Relaxed structures: Ga2AsSb

In Ga2AsSb, one Sb atom in 8 was replaced by Se or Te. All runs used one cell of 32 atoms, in which the atoms and the lattice relaxed.

Se substituting for Sb in Ga2AsSb (P-4m2), 1 in 8, relaxed in r2SCAN:
{"group": "I-42m", "cell": {"a": 11.796, "c": 11.823}, "sites": [["As", "16j", 0.0019, 0.2487, 0.2511], ["Ga", "8i", 0.1232, 0.1232, 0.6329], ["Ga", "8i", 0.1261, 0.1261, 0.1332], ["Ga", "16j", 0.1243, 0.3742, 0.8654], ["Sb", "2a", 0, 0, 0], ["Sb", "4c", 0, 0.5, 0], ["Sb", "8i", 0.2483, 0.2483, 0.4985], ["Se", "2b", 0, 0, 0.5]]}

Te substituting for Sb in Ga2AsSb (P-4m2), 1 in 8, relaxed in r2SCAN:
{"group": "I-42m", "cell": {"a": 11.854, "c": 11.865}, "sites": [["As", "16j", 0.0014, 0.2503, 0.2492], ["Ga", "8i", 0.1252, 0.1252, 0.1329], ["Ga", "8i", 0.1291, 0.1291, 0.6391], ["Ga", "16j", 0.1246, 0.3753, 0.8663], ["Sb", "2a", 0, 0, 0], ["Sb", "4c", 0, 0.5, 0], ["Sb", "8i", 0.2499, 0.2499, 0.4987], ["Te", "2b", 0, 0, 0.5]]}

Te substituting for Sb in Ga2AsSb (P-4m2), 1 in 8, relaxed in PBE:
{"group": "I-42m", "cell": {"a": 12.009, "c": 12.031}, "sites": [["As", "16j", 0.0014, 0.2504, 0.2491], ["Ga", "8i", 0.1252, 0.1252, 0.1328], ["Ga", "8i", 0.1292, 0.1292, 0.6388], ["Ga", "16j", 0.1246, 0.3754, 0.8665], ["Sb", "2a", 0, 0, 0], ["Sb", "4c", 0, 0.5, 0], ["Sb", "8i", 0.25, 0.25, 0.4986], ["Te", "2b", 0, 0, 0.5]]}
